Relaxed structures: TiIrO4

Films of TiIrO4 with (010) faces were cut to different thicknesses. Each has the bulk's composition, and bare surfaces. The in-plane lattice was held at the bulk's, and all atoms relaxed.

The (010) surface of TiIrO4 (P21/c), 4.8 Å film, relaxed in PBEsol (Quantum ESPRESSO):
12
Lattice="4.8745 -0.0011 0 -0.1034 4.882 0 0 0 16.9307" pbc="T T F"
O 0.924 1.545 6.459
O 1.53 3.978 6.574
Ir 0.129 0.034 7.319
Ti 2.034 2.529 7.5
O 3.962 3.226 7.71
O 3.349 0.889 8.011
O 0.911 0.89 8.92
O 1.524 3.227 9.22
Ti 4.472 2.529 9.431
Ir 2.566 0.033 9.612
O 3.968 3.977 10.356
O 3.361 1.545 10.472

The (010) surface of TiIrO4 (P21/c), 7.3 Å film, relaxed in PBEsol (Quantum ESPRESSO):
18
Lattice="4.8745 -0.0011 0 -0.1034 4.882 0 0 0 19.3547" pbc="T T F"
O 0.942 1.195 6.425
O 1.405 3.593 6.573
Ir -0.051 4.646 7.267
Ti 2.09 2.209 7.51
O 3.221 0.461 7.89
O 4.018 2.908 7.925
O 0.821 0.823 8.815
O 1.582 3.184 9.078
Ir 2.437 -0.001 9.677
Ti -0.052 2.441 9.677
O 3.189 1.697 10.277
O 3.95 4.058 10.539
O 0.753 1.973 11.429
O 1.55 4.42 11.465
Ti 2.681 2.672 11.845
Ir 4.822 0.235 12.087
O 3.366 1.288 12.782
O 3.829 3.686 12.929

The (010) surface of TiIrO4 (P21/c), 9.7 Å film, relaxed in PBEsol (Quantum ESPRESSO):
24
Lattice="4.8745 -0.0011 0 -0.1034 4.882 0 0 0 21.7787" pbc="T T F"
O 0.915 1.337 6.388
O 1.393 3.727 6.554
Ir -0.038 4.795 7.251
Ti 2.058 2.345 7.527
O 3.258 0.629 7.851
O 4.006 3.047 7.944
O 0.9 1 8.761
O 1.597 3.334 9.066
Ir 2.518 0.164 9.625
Ti 4.718 2.702 9.715
O 3.18 1.85 10.446
O 4.121 4.354 10.404
O 0.743 1.85 11.333
O 1.683 4.354 11.374
Ti 2.281 2.702 12.063
Ir 0.081 0.165 12.153
O 4.034 3.334 12.712
O 3.337 1 13.018
O 1.569 3.048 13.834
O 0.821 0.63 13.927
Ti 4.495 2.345 14.252
Ir 2.4 4.795 14.528
O 3.831 3.727 15.225
O 3.352 1.336 15.39
